Relaxed structures: BiNbO4

In BiNbO4, one O atom in 32 (2-fold site) was replaced by N or Cl. All runs used one cell of 48 atoms, in which the atoms and the lattice relaxed.

BiNbO4 (Pnna), relaxed in PBE:
{"group": "Pnna", "cell": {"a": 5.806, "b": 11.811, "c": 5.075}, "sites": [["Bi", "4c", 0.25, 0, 0.7142], ["Nb", "4d", 0.1501, 0.75, 0.25], ["O", "8e", 0.0805, 0.5988, 0.0887], ["O", "8e", 0.1482, 0.1951, 0.9968]]}

N substituting for O (2-fold site) in BiNbO4 (Pnna), 1 in 32, spin-polarized, relaxed in PBE:
48
Lattice="-5.8555 0.0088 -5.134 5.7681 0.0029 -5.0343 0.006 -11.8647 0.0135" pbc="T T T"
O 0.361 -4.73 -9.762
Nb 0.792 -2.963 -8.912
Bi -1.483 -11.82 -8.717
O 0.419 -1.161 -8.104
O 2.373 -10.692 -7.996
O -0.918 -3.59 -7.691
O 2.016 -3.585 -7.706
O -2.038 -8.245 -7.631
N 0.906 -8.273 -7.386
O -2.509 -1.182 -7.264
O -0.577 -10.727 -7.086
O 3.304 -1.149 -7.141
Bi 1.386 -0.067 -6.514
Nb -0.865 -8.885 -6.372
Nb -2.097 -2.95 -6.384
Nb 3.698 -2.945 -6.306
Bi 1.329 -6.078 -6.166
Bi -4.41 -5.974 -6.205
O -2.497 -4.737 -5.581
O 3.325 -4.749 -5.563
O -0.574 -7.085 -5.45
O -3.857 -2.3 -5.237
O 1.944 -2.338 -5.167
O -0.933 -2.29 -5.125
O -5.01 -9.5 -5.032
O -2.047 -9.539 -4.969
O 0.833 -9.532 -5.035
O 3.742 -9.509 -4.991
O 4.869 -2.285 -5.044
O -3.466 -7.086 -4.612
O 2.375 -7.103 -4.582
O 0.372 -4.76 -4.605
Bi -1.54 -5.824 -3.973
Bi 4.284 -5.835 -3.998
Nb -3.688 -8.945 -3.897
Nb 2.042 -8.92 -3.783
Nb 0.821 -3.005 -3.813
Bi -1.458 -11.821 -3.601
O 2.436 -10.701 -2.964
O 0.454 -1.172 -3.024
O 2.042 -3.634 -2.589
O -0.889 -3.55 -2.593
O -2.025 -8.219 -2.524
O 0.912 -8.282 -2.429
O -0.471 -10.683 -2.047
Bi 1.453 -0.086 -1.472
Nb -0.854 -8.878 -1.27
O -0.468 -7.086 -0.434

Cl substituting for O (2-fold site) in BiNbO4 (Pnna), 1 in 32, spin-polarized, relaxed in PBE:
48
Lattice="-5.6853 -0.0427 -4.9581 6.1266 -0.0503 -5.4646 0.0082 -11.833 -0.1088" pbc="T T T"
O 0.946 -4.81 -9.904
Nb 1.259 -2.967 -9.174
Bi -1.172 -0.227 -8.802
O 0.793 -1.242 -8.203
Cl 1.242 -7.928 -8.132
O -1.728 -8.355 -7.977
O 2.378 -3.585 -7.735
O -0.131 -10.717 -7.508
O -0.531 -3.76 -7.523
O 3.771 -1.235 -7.379
O -2.116 -1.257 -7.158
Bi 1.839 -11.74 -6.937
Nb 4.114 -3.069 -6.659
Nb -0.553 -8.983 -6.588
Nb -1.78 -3.078 -6.42
Bi 1.611 -5.64 -6.292
Bi -4.255 -5.714 -6.14
O -0.34 -7.158 -5.754
O 4.101 -9.65 -5.689
O 3.598 -4.747 -5.711
O 1.119 -9.528 -5.515
O -2.314 -4.757 -5.457
O -1.842 -9.759 -5.378
O -4.748 -9.533 -5.372
O 5.178 -2.404 -5.197
O 2.696 -7.138 -5.054
O 2.218 -2.302 -5.128
O -3.159 -7.202 -4.91
O -0.724 -2.416 -4.945
O -3.667 -2.244 -4.867
O 0.672 -4.791 -4.545
Bi 4.661 -6.196 -4.441
Nb -3.237 -9.068 -4.238
Nb 2.223 -8.836 -4.09
Bi -1.276 -6.17 -4.101
Nb 1.033 -2.933 -3.928
Bi -1.367 -0.278 -3.594
O 2.577 -10.69 -3.38
O -3.381 -10.684 -3.152
O 0.565 -1.217 -2.993
O -1.819 -8.366 -2.903
O 1.016 -8.185 -2.934
O 2.158 -3.548 -2.498
O -0.355 -10.721 -2.339
O -0.766 -3.663 -2.316
Bi 1.6 -11.684 -1.734
Nb -0.783 -8.966 -1.372
O -0.537 -7.081 -0.686
